Hexagonal Mn5Ge from first principles

Mn5Ge was derived from Ti5Ge (P-62m) by replacing Ti by Mn.

The geometry is from r2SCAN (our DFT code, 500 eV cutoff) under symmetry constraints. Single-point runs followed with the hybrid HSE06 (our DFT code) and RPA@r2SCAN (VASP). Values from PBEsol (our DFT code) follow a separate relaxation.

Computing times, on virtual CPUs of a shared AMD EPYC server
Method | k-points | One run
r2SCAN (our DFT code) | 9×9×8 | 31 s on 1 CPU
r2SCAN (GPAW) | 9×9×8 | not given
PBEsol (our DFT code) | 9×9×8 | 28 s on 1 CPU
OFR2 (VASP) | 9×9×8 | not given
r2SCAN+rVV10 (our DFT code) | 9×9×8 | 23 s on 1 CPU
HISS (our DFT code) | 7×7×7 | 78 s on 2 CPUs
HSE06 (our DFT code) | 7×7×7 | 63 s on 2 CPUs
RPA@r2SCAN (VASP) | n/a | not given
One run is the wall time to compute the 6-atom cell from scratch, at fixed geometry with those k-points, plus any analysis of its bands, orbitals and charges, which differs between methods. The RPA's time for a cell covers about twenty starts of its program, on the primitive cell and several k-meshes, which count as one run.

The properties listed below are for a state with no moment on Mn. The formation energy's elemental references include antiferromagnetic fcc Mn. The RPA's numerical error is about 5 meV per atom in a crystal with a clear gap and 15 in one without, or at times three times that, so it doesn't resolve smaller differences. Its formation energies count from magnetic elements whose own energies can be 0.1 to 0.2 eV per atom off. HSE06 tends to make a metal's bands too wide and its moments too large, so a GGA is often nearer to measurement. The density of states is a broadened average over interpolated bands, and can be 20% or more from the value at the Fermi level itself.

The crystal is hexagonal (P-62m). Its primitive cell in extended XYZ format, in Å:
6
Lattice="4.2854 0 0 -2.1427 3.7113 0 0 0 4.1039" pbc="T T T"
Mn 0 2.474 0
Mn 2.143 1.237 0
Mn 1.396 0 2.052
Mn 1.445 2.502 2.052
Mn -0.698 1.209 2.052
Ge 0 0 0

Property | Method and value
Formation energy (eV/atom) | r2SCAN gives 0.387, PBEsol gives −0.073, RPA@r2SCAN gives −0.042
Volume per atom (Å³) | r2SCAN gives 10.88, PBEsol gives 10.78
Bulk modulus (GPa) | PBEsol gives 283
Density of states at E_F (states/eV per atom) | r2SCAN gives 0.75, HSE06 gives 0.44, PBEsol gives 0.94
Shear modulus (GPa) | PBEsol gives 95
Debye temperature from elasticity (K) | PBEsol gives 495

It has no band gap in r2SCAN, and the states at the Fermi level are mainly Mn d. It has none in HISS or HSE06 either. The machine-learned potential MACE-MPA-0 disagrees on the bulk modulus, giving 140 GPa.

At 0 K, PBEsol finds no imaginary vibration at the zone centre. In r2SCAN it is unstable against its elements.